Relaxed structures: Pd8Zn2Se

One point defect at a time was put into Pd8Zn2Se: Se vacancy; Pd-on-Se antisite. The perfect cell has 44 atoms. Its lattice was held, and the atoms relaxed.

Pd8Zn2Se (P4/mmm), relaxed in r2SCAN+D3(BJ)-ATM:
{"group": "P4/mmm", "cell": {"a": 3.903, "c": 10.91}, "sites": [["Pd", "2e", 0, 0.5, 0.5], ["Pd", "2g", 0, 0, 0.3232], ["Pd", "4i", 0, 0.5, 0.1483], ["Se", "1a", 0, 0, 0], ["Zn", "2h", 0.5, 0.5, 0.3264]]}

A neutral Se vacancy in Pd8Zn2Se (P4/mmm), 44-atom cell, relaxed in r2SCAN:
{"group": "I4/mmm", "cell": {"a": 7.829, "c": 21.895}, "sites": [["Pd", "4e", 0, 0, 0.1595], ["Pd", "4e", 0, 0, 0.3375], ["Pd", "8g", 0, 0.5, 0.1605], ["Pd", "16n", 0, 0.2436, 0.0691], ["Pd", "16n", 0, 0.2505, 0.4254], ["Pd", "16n", 0, 0.2509, 0.2497], ["Se", "2b", 0, 0, 0.5], ["Se", "4c", 0, 0.5, 0], ["Zn", "16m", 0.2472, 0.2472, 0.161]]}

A neutral Se vacancy in Pd8Zn2Se (P4/mmm), 44-atom cell, relaxed in PBEsol:
{"group": "I4/mmm", "cell": {"a": 7.765, "c": 21.726}, "sites": [["Pd", "4e", 0, 0, 0.1594], ["Pd", "4e", 0, 0, 0.3376], ["Pd", "8g", 0, 0.5, 0.1603], ["Pd", "16n", 0, 0.2433, 0.0684], ["Pd", "16n", 0, 0.2504, 0.4261], ["Pd", "16n", 0, 0.2508, 0.2497], ["Se", "2b", 0, 0, 0.5], ["Se", "4c", 0, 0.5, 0], ["Zn", "16m", 0.2473, 0.2473, 0.1609]]}

A neutral Se vacancy in Pd8Zn2Se (P4/mmm), 44-atom cell, relaxed in r2SCAN+D3(BJ)-ATM:
{"group": "I4/mmm", "cell": {"a": 7.806, "c": 21.821}, "sites": [["Pd", "4e", 0, 0, 0.1595], ["Pd", "4e", 0, 0, 0.3375], ["Pd", "8g", 0, 0.5, 0.1604], ["Pd", "16n", 0, 0.2433, 0.0688], ["Pd", "16n", 0, 0.2506, 0.4255], ["Pd", "16n", 0, 0.2508, 0.2497], ["Se", "2b", 0, 0, 0.5], ["Se", "4c", 0, 0.5, 0], ["Zn", "16m", 0.2472, 0.2472, 0.161]]}

A neutral Pd-on-Se antisite in Pd8Zn2Se (P4/mmm), 44-atom cell, relaxed in r2SCAN:
{"group": "I4/mmm", "cell": {"a": 7.829, "c": 21.895}, "sites": [["Pd", "2a", 0, 0, 0], ["Pd", "4e", 0, 0, 0.1618], ["Pd", "4e", 0, 0, 0.3377], ["Pd", "8g", 0, 0.5, 0.1635], ["Pd", "16n", 0, 0.2491, 0.4251], ["Pd", "16n", 0, 0.2494, 0.2498], ["Pd", "16n", 0, 0.2537, 0.0772], ["Se", "2b", 0, 0, 0.5], ["Se", "4c", 0, 0.5, 0], ["Zn", "16m", 0.2497, 0.2497, 0.3372]]}

A neutral Pd-on-Se antisite in Pd8Zn2Se (P4/mmm), 44-atom cell, relaxed in PBEsol:
{"group": "I4/mmm", "cell": {"a": 7.765, "c": 21.726}, "sites": [["Pd", "2a", 0, 0, 0], ["Pd", "4e", 0, 0, 0.1618], ["Pd", "4e", 0, 0, 0.3379], ["Pd", "8g", 0, 0.5, 0.1634], ["Pd", "16n", 0, 0.2491, 0.4258], ["Pd", "16n", 0, 0.2494, 0.2498], ["Pd", "16n", 0, 0.2538, 0.0769], ["Se", "2b", 0, 0, 0.5], ["Se", "4c", 0, 0.5, 0], ["Zn", "16m", 0.2495, 0.2495, 0.3371]]}

A neutral Pd-on-Se antisite in Pd8Zn2Se (P4/mmm), 44-atom cell, relaxed in r2SCAN+D3(BJ)-ATM:
{"group": "I4/mmm", "cell": {"a": 7.806, "c": 21.821}, "sites": [["Pd", "2a", 0, 0, 0], ["Pd", "4e", 0, 0, 0.1618], ["Pd", "4e", 0, 0, 0.3378], ["Pd", "8g", 0, 0.5, 0.1634], ["Pd", "16n", 0, 0.2491, 0.4252], ["Pd", "16n", 0, 0.2494, 0.2498], ["Pd", "16n", 0, 0.2537, 0.0771], ["Se", "2b", 0, 0, 0.5], ["Se", "4c", 0, 0.5, 0], ["Zn", "16m", 0.2497, 0.2497, 0.3372]]}
